Lu6IrO12 (R-3)

Lu6IrO12 was modelled from Sc6IrO12 (R-3) by replacing Sc by Lu.

The geometry is from HSE06 (our DFT code, 420 eV cutoff) under symmetry constraints. Values from r2SCAN (our DFT code) and the machine-learned potential MACE-MPA-0+D3(BJ) follow a separate relaxation.

Computing times, on virtual CPUs of a shared AMD EPYC server
Method | k-points | One run
HSE06 (our DFT code) | 2×2×2 | 48 s on 2 CPUs
r2SCAN (our DFT code) | 4×4×4 | 70 s on 2 CPUs
r2SCAN+D3(BJ) (our DFT code) | 4×4×4 | 82 s on 1 CPU
mBEEF (VASP) | 4×4×4 | not given
HISS (our DFT code) | 3×3×3 | 2.2 min on 4 CPUs
MACE-MPA-0+D3(BJ) | n/a | under 1 s on 1 CPU
One run is the wall time to compute the 19-atom cell from scratch, at fixed geometry with those k-points, plus any analysis of its bands, orbitals and charges, which differs between methods. Semilocal runs correct the energies, forces and stresses of HSE06 (our DFT code) and HISS (our DFT code) for a coarse k-mesh, and a single run's time leaves them out.

Spin-orbit coupling is left out of the properties listed below, though the crystal holds Ir. The HSE06 k-mesh is coarse, which can put its gap about 0.1 eV off. The spins were started parallel, and another order may lie lower.

The crystal is trigonal (R-3). Its primitive cell in extended XYZ format, in Å:
19
Lattice="4.8051 2.7743 3.0481 -4.8051 2.7743 3.0481 0 -5.5485 3.0481" pbc="T T T"
O -1.067 -4.316 4.074
O 1.067 4.316 5.07
O -3.204 3.082 4.074
O 3.204 -3.082 5.07
O 4.271 1.234 4.074
O -4.271 -1.234 5.07
O -1.217 1.594 5.49
O 1.217 -1.594 3.654
O 1.989 0.257 5.49
O -1.989 -0.257 3.654
O -0.772 -1.851 5.49
O 0.772 1.851 3.654
Lu -1.412 1.773 3.264
Lu 1.412 -1.773 5.88
Lu 2.241 0.336 3.264
Lu -2.241 -0.336 5.88
Lu -0.829 -2.109 3.264
Lu 0.829 2.109 5.88
Ir 0 0 0

At 0 K, PBEsol in our DFT code finds no imaginary vibration at the zone centre.

Property | HSE06 | r2SCAN | MACE-MPA-0+D3(BJ)
Band gap (eV) | 2.03 | 0.77 | n/a
Formation energy (eV/atom) | −3.046 | −3.239 | −3.326
Spin moment per atom (μB) | 0.16 | 0.16 | n/a
Volume per atom (Å³) | 12.83 | 12.72 | 12.61
Bulk modulus (GPa) | 161 | 165 | 158
Harmonic-mean hole mass (m_e) | n/a | 2.75 | n/a

The hybrid HISS in our DFT code disagrees on the band gap, giving 2.74 eV.